Crystal record: FeCo4Ni (P3m1)

The starting structure is that of Co (P6_3/mmc), with 1/6 of the Co replaced by Fe and 1/6 of the Co replaced by Ni in one ordered arrangement.

GPAW relaxed the cell in PBEsol, with GPAW's PBE PAW data sets, plane waves to 650 eV, Gaussian smearing of 0.1 eV. That geometry also served for r2SCAN (VASP). A copy was also relaxed with the machine-learned potential SevenNet-0.

Computing times, on virtual CPUs of a shared server
Method | k-points | One run
PBEsol (GPAW) | 17×17×3 | 4 min on 8 CPUs
r2SCAN (VASP) | 17×17×3 | not given
SevenNet-0 | n/a | under 1 s on 1 CPU
One run is the wall time to compute the 6-atom cell from scratch, at fixed geometry with those k-points, plus any analysis of its bands, orbitals and charges, which differs between methods.

Bulk FeCo4Ni was computed with parallel spins. At its relaxed geometry under PBEsol, the lower of two antiparallel starts ends about 20 meV per magnetic atom higher, and no other order was tried. The k-mesh alone can make changes of about 3% in the density of states, so its trend here is hardly resolved.

Property | Method and value
Formation energy (eV/atom) | PBEsol gives 0.015, SevenNet-0 gives 0.051
Spin moment per atom (μB) | PBEsol gives 1.56, r2SCAN gives 1.70
Volume per atom (Å³) | PBEsol gives 10.58, SevenNet-0 gives 10.88
Bulk modulus (GPa) | SevenNet-0 gives 131

It has no band gap in PBEsol, and the states at the Fermi level are mainly Co d. The force field EAM disagrees on the bulk modulus, giving 169 GPa.

At 0 K, SevenNet-0 finds no imaginary vibration at the zone centre.

{"space_group": "P3m1 (No. 156)", "abc_angstrom": [2.465, 2.465, 12.061], "angles": [90, 90, 120], "sites": [["Fe", "1b", 0.3333, 0.6667, 0.0824], ["Co", "1c", 0.6667, 0.3333, 0.2543], ["Co", "1b", 0.3333, 0.6667, 0.4178], ["Co", "1c", 0.6667, 0.3333, 0.5842], ["Co", "1b", 0.3333, 0.6667, 0.7473], ["Ni", "1c", 0.6667, 0.3333, 0.9139]]}